Ru4Pt3 (I4/mmm)

The starting structure is a calculated one from the Alexandria database (agm005533791).

r2SCAN: meta-GGA DFT (our DFT code), gave the structure
HSE06: hybrid DFT (our DFT code), at the r2SCAN geometry
PBEsol: plane-wave DFT (our DFT code), relaxed for itself
PET-MAD-S 1.6: machine-learned potential, relaxed for itself

Computing times, on virtual CPUs of a shared AMD EPYC server
Method | k-points | One run
r2SCAN (our DFT code) | 13×13×13 | 77 s on 1 CPU
r2SCAN (VASP) | 13×13×13 | not given
PBEsol (our DFT code) | 13×13×13 | 89 s on 1 CPU
r2SCAN+D3(BJ)-ATM+SOC (our DFT code) | 13×13×13 | 75 s on 4 CPUs
HSE06 (our DFT code) | 12×12×12 | 54 s on 16 CPUs
PET-MAD-S 1.6 | n/a | under 1 s on 1 CPU
One run is the wall time to compute the 7-atom cell from scratch, at fixed geometry with those k-points, plus any analysis of its bands, orbitals and charges, which differs between methods.

HSE06 tends to make a metal's bands too wide and its moments too large, so a GGA is often nearer to measurement. The density of states is a broadened average over interpolated bands, and can be 20% or more from the value at the Fermi level itself.

Property | r2SCAN | HSE06 | PBEsol | PET-MAD-S 1.6
Formation energy (eV/atom) | −0.032 | n/a | −0.031 | −0.009
Volume per atom (Å³) | 14.27 | n/a | 14.05 | 14.25
Bulk modulus (GPa) | n/a | n/a | 315 | 265
Density of states at E_F (states/eV per atom) | 0.81 | 0.63 | 0.84 | n/a
Shear modulus (GPa) | n/a | n/a | 169 | 124
Debye temperature from elasticity (K) | n/a | n/a | 436 | 377
Highest phonon at Γ (cm⁻¹) | n/a | n/a | 258 | 255

It has no band gap in r2SCAN, and the states at the Fermi level are mainly Ru d and Pt d. It has none in HSE06 either.

At 0 K, PBEsol finds no imaginary vibration at the zone centre.

The crystal is tetragonal (I4/mmm). Its primitive cell in extended XYZ format, in Å:
7
Lattice="0 -2.7083 0 -2.7083 0 0 1.3541 -1.3541 -13.6154" pbc="T T T"
Ru -1.354 -1.354 -9.85
Ru 0 -2.708 -3.765
Ru -1.354 -1.354 -2.025
Ru 0 -2.708 -11.591
Pt 0 0 0
Pt -1.354 -1.354 -5.753
Pt 0 -2.708 -7.862